Relaxed structures: ZrTiSe2Te2

One point defect at a time was put into strained ZrTiSe2Te2: Zr-on-Ti antisite; Zr vacancy. The perfect cell has 24 atoms. Its lattice was held, and the atoms relaxed.

ZrTiSe2Te2 (P2/m), under -0.8% of biaxial strain in the (001) plane (on the ordered crystal's own axes), relaxed in PBE+D3(BJ) (VASP):
{"group": "P2/m", "cell": {"a": 6.215, "b": 3.646, "c": 6.453, "beta": 91.88}, "sites": [["Se", "2m", 0.2509, 0, 0.6878], ["Te", "2n", 0.2907, 0.5, 0.1671], ["Ti", "1a", 0, 0, 0], ["Zr", "1f", 0, 0.5, 0.5]]}

A neutral Zr-on-Ti antisite in ZrTiSe2Te2 (P2/m), under -0.8% of biaxial strain in the (001) plane (on the ordered crystal's own axes), 24-atom cell, relaxed in PBE+D3(BJ) (VASP):
{"group": "C2/m", "cell": {"a": 12.43, "b": 14.585, "c": 8.811, "beta": 132.95}, "sites": [["Se", "4i", 0.2079, 0.5, 0.6752], ["Se", "4i", 0.2186, 0, 0.6889], ["Se", "8j", 0.2191, 0.2506, 0.6881], ["Te", "8j", 0.0618, 0.1293, 0.8252], ["Te", "8j", 0.0625, 0.3753, 0.8341], ["Ti", "2b", 0, 0.5, 0], ["Ti", "4g", 0, 0.2509, 0], ["Zr", "2a", 0, 0, 0], ["Zr", "8j", 0.249, 0.3749, 0.4974]]}

A neutral Zr vacancy in ZrTiSe2Te2 (P2/m), under -0.8% of biaxial strain in the (001) plane (on the ordered crystal's own axes), 24-atom cell, relaxed in PBE+D3(BJ) (VASP):
{"group": "C2/m", "cell": {"a": 12.43, "b": 14.585, "c": 8.811, "beta": 132.95}, "sites": [["Se", "8j", 0.0095, 0.3869, 0.3029], ["Se", "8j", 0.037, 0.1281, 0.3234], ["Te", "4i", 0.1629, 0, 0.1437], ["Te", "4i", 0.1898, 0.5, 0.1699], ["Te", "8j", 0.1864, 0.2512, 0.168], ["Ti", "8j", 0.2477, 0.1265, 0.9989], ["Zr", "2c", 0, 0, 0.5], ["Zr", "4h", 0, 0.2583, 0.5]]}
